Relaxed structures: In2NAs

In In2NAs, every As atom was replaced by P or Sb. Each began in the structure of In2NAs, and the atoms and the lattice relaxed within its symmetry.

In2NAs (R3m), relaxed in PBE (VASP):
{"group": "R3m", "cell": {"a": 3.927, "c": 20.023}, "sites": [["As", "3a", 0, 0, 0.8785], ["In", "3a", 0, 0, 0.0129], ["In", "3a", 0, 0, 0.4839], ["N", "3a", 0, 0, 0.3747]]}

In2NAs (R3m), relaxed in LDA (SIESTA):
{"group": "R3m", "cell": {"a": 3.855, "c": 19.663}, "sites": [["As", "3a", 0, 0, 0.879], ["In", "3a", 0, 0, 0.0129], ["In", "3a", 0, 0, 0.4838], ["N", "3a", 0, 0, 0.3743]]}

In2NP (R3m), relaxed in PBE (VASP):
{"group": "R3m", "cell": {"a": 3.878, "c": 19.355}, "sites": [["In", "3a", 0, 0, 0.5121], ["In", "3a", 0, 0, 0.9899], ["N", "3a", 0, 0, 0.6252], ["P", "3a", 0, 0, 0.1228]]}

In2NSb (R3m), relaxed in PBE (VASP):
{"group": "R3m", "cell": {"a": 3.971, "c": 21.832}, "sites": [["In", "3a", 0, 0, 0.5253], ["In", "3a", 0, 0, 0.9816], ["N", "3a", 0, 0, 0.6249], ["Sb", "3a", 0, 0, 0.1182]]}

In2NSb (R3m), relaxed in LDA (SIESTA):
{"group": "R3m", "cell": {"a": 3.896, "c": 21.365}, "sites": [["In", "3a", 0, 0, 0.0182], ["In", "3a", 0, 0, 0.4749], ["N", "3a", 0, 0, 0.3744], ["Sb", "3a", 0, 0, 0.8825]]}

In2NP (R3m), held on the lattice of In2NAs, relaxed in PBE (VASP):
{"group": "R3m", "cell": {"a": 3.927, "c": 20.023}, "sites": [["In", "3a", 0, 0, 0.0098], ["In", "3a", 0, 0, 0.4874], ["N", "3a", 0, 0, 0.376], ["P", "3a", 0, 0, 0.8768]]}
